Relaxed structures: Pt2Pd

In Pt2Pd, one Pt atom in 18 was replaced by Co, Ni or Ga. All runs used one cell of 27 atoms, in which the atoms and the lattice relaxed.

Pt2Pd (I4/mmm), relaxed in PBEsol:
{"group": "I4/mmm", "cell": {"a": 2.762, "c": 11.675}, "sites": [["Pd", "2a", 0, 0, 0], ["Pt", "4e", 0, 0, 0.3339]]}

Pt2Pd (I4/mmm), relaxed in HSE06:
{"group": "I4/mmm", "cell": {"a": 2.769, "c": 11.743}, "sites": [["Pd", "2a", 0, 0, 0], ["Pt", "4e", 0, 0, 0.334]]}

Pt2Pd (I4/mmm), relaxed in HISS:
{"group": "I4/mmm", "cell": {"a": 2.758, "c": 11.746}, "sites": [["Pd", "2a", 0, 0, 0], ["Pt", "4e", 0, 0, 0.334]]}

Co substituting for Pt in Pt2Pd (I4/mmm), 1 in 18, spin-polarized, relaxed in PBEsol:
{"group": "I4mm", "cell": {"a": 8.258, "c": 11.656}, "sites": [["Co", "2a", 0, 0, 0.6636], ["Pd", "2a", 0, 0, 0.3338], ["Pd", "8c", 0.1646, 0.1646, 0.8313], ["Pd", "8d", 0, 0.3333, 0.3334], ["Pt", "2a", 0, 0, 0.9991], ["Pt", "8c", 0.1646, 0.1646, 0.5018], ["Pt", "8c", 0.1669, 0.1669, 0.1674], ["Pt", "8d", 0, 0.3292, 0.6674], ["Pt", "8d", 0, 0.3332, 0.9995]]}

Ni substituting for Pt in Pt2Pd (I4/mmm), 1 in 18, spin-polarized, relaxed in PBEsol:
{"group": "I4mm", "cell": {"a": 8.255, "c": 11.651}, "sites": [["Ni", "2a", 0, 0, 0.6651], ["Pd", "2a", 0, 0, 0.3336], ["Pd", "8c", 0.1649, 0.1649, 0.8315], ["Pd", "8d", 0, 0.3333, 0.3334], ["Pt", "2a", 0, 0, 0.9989], ["Pt", "8c", 0.1647, 0.1647, 0.5016], ["Pt", "8c", 0.1671, 0.1671, 0.1673], ["Pt", "8d", 0, 0.3294, 0.6674], ["Pt", "8d", 0, "1/3", 0.9994]]}

Ga substituting for Pt in Pt2Pd (I4/mmm), 1 in 18, relaxed in PBEsol:
{"group": "I4mm", "cell": {"a": 8.278, "c": 11.66}, "sites": [["Ga", "2a", 0, 0, 0.67], ["Pd", "2a", 0, 0, 0.3334], ["Pd", "8c", 0.1652, 0.1652, 0.8316], ["Pd", "8d", 0, 0.3334, 0.3334], ["Pt", "2a", 0, 0, 0.9993], ["Pt", "8c", 0.165, 0.165, 0.501], ["Pt", "8c", 0.1669, 0.1669, 0.1671], ["Pt", "8d", 0, 0.3306, 0.6671], ["Pt", "8d", 0, 0.3332, 0.9993]]}

Ga substituting for Pt in Pt2Pd (I4/mmm), 1 in 18, relaxed in HSE06:
{"group": "I4mm", "cell": {"a": 8.32, "c": 11.67}, "sites": [["Ga", "2a", 0, 0, 0.6708], ["Pd", "2a", 0, 0, 0.3335], ["Pd", "8c", 0.1652, 0.1652, 0.8307], ["Pd", "8d", 0, 0.3333, 0.3335], ["Pt", "2a", 0, 0, 0.9989], ["Pt", "8c", 0.1647, 0.1647, 0.5016], ["Pt", "8c", 0.1661, 0.1661, 0.1669], ["Pt", "8d", 0, 0.3306, 0.6671], ["Pt", "8d", 0, 0.3329, 0.9992]]}

Ga substituting for Pt in Pt2Pd (I4/mmm), 1 in 18, relaxed in HISS:
{"group": "I4mm", "cell": {"a": 8.29, "c": 11.666}, "sites": [["Ga", "2a", 0, 0, 0.6711], ["Pd", "2a", 0, 0, 0.3339], ["Pd", "8c", 0.1651, 0.1651, 0.8303], ["Pd", "8d", 0, 0.3333, 0.3337], ["Pt", "2a", 0, 0, 0.9986], ["Pt", "8c", 0.1646, 0.1646, 0.502], ["Pt", "8c", 0.1655, 0.1655, 0.1668], ["Pt", "8d", 0, 0.3306, 0.667], ["Pt", "8d", 0, 0.3325, 0.9993]]}
